La4Sc (I4/m)

The starting structure is a calculated one from the Alexandria database (agm003193658).

How was it computed?
The geometry is from r2SCAN (500 eV cutoff) under symmetry constraints. Values from PBEsol follow a separate relaxation.

Computing times, on virtual CPUs of a shared AMD EPYC server
Method | k-points | One run
r2SCAN | 8×8×8 | 62 s on 1 CPU
PBEsol | 8×8×8 | 38 s on 1 CPU
r2SCAN+SOC | 8×8×8 | 84 s on 2 CPUs
HSE06 | 7×7×7 | 55 s on 6 CPUs
One run is the wall time to compute the 5-atom cell from scratch, at fixed geometry with those k-points, plus any analysis of its bands, orbitals and charges, which differs between methods.

The plasma energy is the unscreened one, from the bands' slopes on the Fermi surface, which was sampled on a fine grid of its own, and not on the k-mesh. It is not the plasmon's energy, which is shifted by transitions between bands. Among metals that have been measured, Drude fits to optical data mostly come within 10% of such values for simple and noble metals. They are up to about 40% lower for transition metals and their compounds, and lower still for strongly correlated ones. The mean over directions is a root mean square. The product ρλ of resistivity and mean free path follows from the Fermi surface alone, which was sampled on a fine grid of its own, and not on the k-mesh. It assumes one mean free path λ for all electrons, and gives neither ρ nor λ by itself. The smaller it is, the less resistivity a thin film's or wire's surfaces add. As a guide to real films it is rough: among metals that have been measured, fits to resistivity against thickness match it for some, and are larger for most, at times tenfold. The mean over directions is a harmonic one, and can be far from the value in any one direction: here the values in the basal plane and along c differ by a factor of up to 1.5.

What does the calculation predict?
Method | Formation energy (eV/atom) | Volume per atom (Å³) | Drude plasma energy (mean over directions), in eV | Resistivity times mean free path, ρλ (mean over directions), in 10⁻¹⁶ Ω m²
r2SCAN | 0.035 | 34.21 | 3.29 | 15.7
PBEsol | 0.030 | 31.57 | 3.56 | 13.3

It has no band gap in r2SCAN. It has none in HSE06 either.

What is known of its stability?
At 0 K, r2SCAN finds no imaginary vibration in a supercell of 40 atoms. In r2SCAN it is unstable against its elements.

Where are the atoms?
The crystal is tetragonal (I4/m). Its primitive cell in fractional coordinates:
a, b, c = 6.323, 6.323, 6.323 Å; α, β, γ = 99.42°, 99.42°, 132.28°
Sc 0 0 0
La 0.2069 0.3947 0.6016
La 0.7931 0.6053 0.3984
La 0.6053 0.2069 0.8122
La 0.3947 0.7931 0.1878